Relaxed structures: TiTa2NbC4

One point defect at a time was put into TiTa2NbC4: C vacancy (next to 6 Ta); Nb vacancy; Nb-on-Ta antisite (site 2 of 2). The perfect cell has 32 atoms. Its lattice was held, and the atoms relaxed.

A neutral C vacancy (next to 6 Ta) in TiTa2NbC4 (R3m), 32-atom cell, relaxed in PBE:
{"group": "R3m", "cell": {"a": 6.292, "c": 30.764}, "sites": [["C", "3a", 0, 0, 0.1264], ["C", "3a", 0, 0, 0.3735], ["C", "3a", 0, 0, 0.8755], ["C", "9b", 0.0006, 0.5003, 0.6244], ["C", "9b", 0.0008, 0.5004, 0.3749], ["C", "9b", 0.1667, 0.3334, 0.4597], ["C", "9b", 0.1669, 0.3338, 0.2075], ["Nb", "3a", 0, 0, 0.7513], ["Nb", "9b", 0.0021, 0.5011, 0.751], ["Ta", "3a", 0, 0, 0.2492], ["Ta", "3a", 0, 0, 0.9996], ["Ta", "9b", 0.0056, 0.5028, 0.0007], ["Ta", "9b", 0.1697, 0.3393, 0.5816], ["Ti", "3a", 0, 0, 0.5002], ["Ti", "9b", 0.1676, 0.3353, 0.8335]]}

A neutral Nb vacancy in TiTa2NbC4 (R3m), 32-atom cell, relaxed in PBE:
{"group": "R3m", "cell": {"a": 6.292, "c": 30.764}, "sites": [["C", "3a", 0, 0, 0.1264], ["C", "3a", 0, 0, 0.3755], ["C", "3a", 0, 0, 0.6248], ["C", "3a", 0, 0, 0.8736], ["C", "9b", 0.0003, 0.5001, 0.8742], ["C", "9b", 0.008, 0.504, 0.1268], ["C", "9b", 0.1674, 0.3347, 0.9579], ["C", "9b", 0.1694, 0.3388, 0.7074], ["Nb", "9b", 0.1681, 0.3363, 0.0853], ["Ta", "3a", 0, 0, 0.2491], ["Ta", "3a", 0, 0, 0.9984], ["Ta", "9b", 0.1668, 0.3337, 0.5816], ["Ta", "9b", 0.1694, 0.3387, 0.3355], ["Ti", "3a", 0, 0, 0.501], ["Ti", "9b", 0.0048, 0.5024, 0.4981]]}

A neutral Nb-on-Ta antisite (site 2 of 2) in TiTa2NbC4 (R3m), 32-atom cell, relaxed in PBE:
{"group": "R3m", "cell": {"a": 6.292, "c": 30.764}, "sites": [["C", "3a", 0, 0, 0.1244], ["C", "3a", 0, 0, 0.374], ["C", "3a", 0, 0, 0.6267], ["C", "3a", 0, 0, 0.875], ["C", "9b", 0.0001, 0.5, 0.8751], ["C", "9b", 0.0018, 0.5009, 0.1246], ["C", "9b", 0.1667, 0.3334, 0.9599], ["C", "9b", 0.1674, 0.3348, 0.7072], ["Nb", "3a", 0, 0, 0.2512], ["Nb", "3a", 0, 0, 0.7489], ["Nb", "9b", 0.1667, 0.3334, 0.5845], ["Ta", "3a", 0, 0, 0.5003], ["Ta", "9b", 0.0001, 0.5, 0.7487], ["Ta", "9b", 0.0003, 0.5002, 0.5001], ["Ti", "3a", 0, 0, 0.9998], ["Ti", "9b", 0.1669, 0.3337, 0.3332]]}
